Relaxed structures: CaPd2SiP

Superlattices of CaPd2SiP and YPd2SiP were built with (100) interfaces. Each has n planes of Ca and then n of Y, and n was varied. Each stands free: its atoms and lattice relaxed, so the two kinds of layer share one in-plane lattice. The two pure crystals are given unstrained, in the same structure.

CaYPd4Si2P2 (P4mm), 1 + 1 superlattice, relaxed in PBEsol (VASP):
{"group": "P4mm", "cell": {"a": 4.072, "c": 9.892}, "sites": [["Ca", "1b", 0.5, 0.5, 0.498], ["P", "1a", 0, 0, 0.3914], ["P", "1b", 0.5, 0.5, 0.8917], ["Pd", "2c", 0, 0.5, 0.2493], ["Pd", "2c", 0, 0.5, 0.7522], ["Si", "1a", 0, 0, 0.6173], ["Si", "1b", 0.5, 0.5, 0.1181], ["Y", "1a", 0, 0, 0.0005]]}

CaYPd4Si2P2 (Pmn21), 2 + 2 superlattice, relaxed in PBEsol (VASP):
{"group": "Pmn2_1", "cell": {"a": 4.081, "b": 8.17, "c": 9.854}, "sites": [["Ca", "2a", 0, 0.1247, 0.9992], ["P", "2a", 0, 0.1291, 0.3914], ["P", "2a", 0, 0.6211, 0.3906], ["Pd", "2a", 0, 0.3743, 0.2497], ["Pd", "2a", 0, 0.3751, 0.7516], ["Pd", "2a", 0, 0.875, 0.7498], ["Pd", "2a", 0, 0.8757, 0.2521], ["Si", "2a", 0, 0.1271, 0.6186], ["Si", "2a", 0, 0.623, 0.6177], ["Y", "2a", 0, 0.6251, 0.9994]]}

YPd2SiP (I4mm), relaxed in PBEsol (VASP):
{"group": "I4mm", "cell": {"a": 4.057, "c": 9.896}, "sites": [["P", "2a", 0, 0, 0.3912], ["Pd", "4b", 0, 0.5, 0.2507], ["Si", "2a", 0, 0, 0.6178], ["Y", "2a", 0, 0, 0.9996]]}
